Computed properties of Hg4S3Te (I-42m)

This crystal was modelled from Cd4S3Te (P-4m2; itself made from CdS by substitution) by replacing Cd by Hg, then rearranging the S and Te atoms into a pattern of space group Fmm2.

Method
PBEsol: plane-wave DFT (VASP), gave the structure
SevenNet-l3i5: machine-learned potential, relaxed for itself

Computing times, on virtual CPUs of a shared server
Method | k-points | Work | Runs | Total CPU time
PBEsol (VASP) | 5×5×5 | 4 cells of 16 atoms, relaxed | 24 | 2.9 h
r2SCAN+D4 (VASP) | 5×5×5 | 2 cells of 16 atoms, fixed geometry | 9 | 2.1 h
SevenNet-l3i5 | n/a | 4 cells of 16 atoms, relaxed, some with phonons | 102 | 4.4 min
This crystal was computed as one of a series. A total includes any relaxation, mostly from another method's geometry, and further runs for band edges, spin states, other properties or references, whose cells and meshes can differ.

The formation energy's elemental references include the S8 molecule.

Properties
Property | PBEsol | SevenNet-l3i5
Formation energy (eV/atom) | −0.150 | −0.117
Volume per atom (Å³) | 27.58 | 29.24

It has no band gap in PBEsol.

Stability
At 0 K, local-orbital LDA in the program CP2K finds no imaginary vibration at the zone centre, though SevenNet-l3i5 finds a vibration that is very soft or unstable.

Structure
The crystal is tetragonal (I-42m). Its primitive cell in extended XYZ format, in Å:
16
Lattice="-4.277 4.2769 0 -4.277 -4.2769 0 4.277 0 12.0599" pbc="T T T"
S 0 0 3.015
S -4.277 0 3.015
S -2.138 -2.138 5.964
S 0 0 9.045
S -4.277 0 9.045
S -2.138 -2.138 0.066
Te -2.138 2.138 6.122
Te -2.138 -2.138 11.967
Hg 2.138 0.214 7.622
Hg -2.138 -0.214 7.622
Hg -0.214 2.138 10.467
Hg 0.214 -2.138 10.467
Hg -6.415 0.049 1.587
Hg -2.138 -0.049 1.587
Hg -4.229 -2.138 4.443
Hg -4.325 2.138 4.443

Hg has 3 S at 2.54 to 2.58 and 1 Te at 2.76 to 2.79 Å.